WTi2MoC4 (R3m)

WTi2MoC4 was modelled from WTi2VC4 (R3m; itself made from WTi3C4 by substitution) by replacing V by Mo.

How was it computed?
r2SCAN: meta-GGA DFT (our DFT code), gave the structure
PBEsol: plane-wave DFT (our DFT code), relaxed for itself
MACE-MPA-0: machine-learned potential, relaxed for itself

Computing times, on virtual CPUs of a shared AMD EPYC server
Method | k-points | One run
r2SCAN (our DFT code) | 13×13×13 | 2.3 min on 1 CPU
r2SCAN (VASP) | 13×13×13 | not given
PBEsol (our DFT code) | 13×13×13 | 65 s on 1 CPU
HSE06 (our DFT code) | 11×11×11 | 75 s on 12 CPUs
MACE-MPA-0 | n/a | under 1 s on 1 CPU
One run is the wall time to compute the 8-atom cell from scratch, at fixed geometry with those k-points, plus any analysis of its bands, orbitals and charges, which differs between methods.

A machine-learned potential finds that this structure, once disturbed, distorts and gains at least 5 meV per atom. The formation energy's elemental references include diamond-cubic C. The density of states is a broadened average over interpolated bands, and can be 20% or more from the value at the Fermi level itself.

Where are the atoms?
The crystal is trigonal (R3m). Its primitive cell in extended XYZ format, in Å:
8
Lattice="1.5281 2.6467 0 -1.5281 2.6467 0 0 -1.7645 10.1111" pbc="T T T"
C 0 3.529 6.32
C 0 1.764 8.83
C 0 1.764 1.24
C 0 0 3.82
Ti 0 1.764 5.065
Ti 0 0 7.576
Mo 0 3.529 2.582
W 0 3.529 10.067

What is known of its stability?
At 0 K, PBEsol finds no imaginary vibration at the zone centre, though MACE-MPA-0 finds it unstable, with imaginary vibration at the zone centre (down to 25i cm⁻¹).

What does the calculation predict?
Formation energy (eV/atom): r2SCAN gives −0.512, PBEsol gives −0.471, MACE-MPA-0 gives −0.414
Volume per atom (Å³): r2SCAN gives 10.22, PBEsol gives 10.02, MACE-MPA-0 gives 10.27
Bulk modulus (GPa): PBEsol gives 319
Density of states at E_F (states/eV per atom): r2SCAN gives 0.34, PBEsol gives 0.35
Shear modulus (GPa): PBEsol gives 195
Debye temperature from elasticity (K): PBEsol gives 723
Highest phonon at Γ (cm⁻¹): PBEsol gives 713, MACE-MPA-0 gives 677

It has no band gap in r2SCAN. It has none in HSE06 either.